Relaxed structures: B2AlAsSb2

In B2AlAsSb2, one As atom in 4 was replaced by P, Ge or Sn. All runs used one cell of 24 atoms, in which the atoms and the lattice relaxed.

P substituting for As in B2AlAsSb2 (P3m1), 1 in 4, relaxed in PBEsol (GPAW):
{"group": "P3m1", "cell": {"a": 7.547, "c": 9.408}, "sites": [["Al", "1c", "2/3", "1/3", 0.6783], ["Al", "3d", 0.162, 0.324, 0.6813], ["As", "3d", 0.0012, 0.5006, 0.7793], ["B", "1a", 0, 0, 0.9937], ["B", "1b", "1/3", "2/3", 0.3201], ["B", "3d", 0, 0.5, 0.0008], ["B", "3d", 0.3323, 0.1661, 0.316], ["P", "1a", 0, 0, 0.7835], ["Sb", "1b", "1/3", "2/3", 0.0793], ["Sb", "1c", "2/3", "1/3", 0.3939], ["Sb", "3d", 0.1659, 0.3317, 0.3968], ["Sb", "3d", 0.3325, 0.1663, 0.0762]]}

Ge substituting for As in B2AlAsSb2 (P3m1), 1 in 4, relaxed in PBEsol (GPAW):
{"group": "P3m1", "cell": {"a": 7.538, "c": 9.513}, "sites": [["Al", "1c", "2/3", "1/3", 0.6796], ["Al", "3d", 0.1642, 0.3284, 0.6752], ["As", "3d", 0.0018, 0.5009, 0.7813], ["B", "1a", 0, 0, 0.0049], ["B", "1b", "1/3", "2/3", 0.3135], ["B", "3d", 0.0003, 0.5002, 0.999], ["B", "3d", 0.335, 0.1675, 0.3168], ["Ge", "1a", 0, 0, 0.7894], ["Sb", "1b", "1/3", "2/3", 0.077], ["Sb", "1c", "2/3", "1/3", 0.398], ["Sb", "3d", 0.1673, 0.3346, 0.3941], ["Sb", "3d", 0.334, 0.167, 0.0795]]}
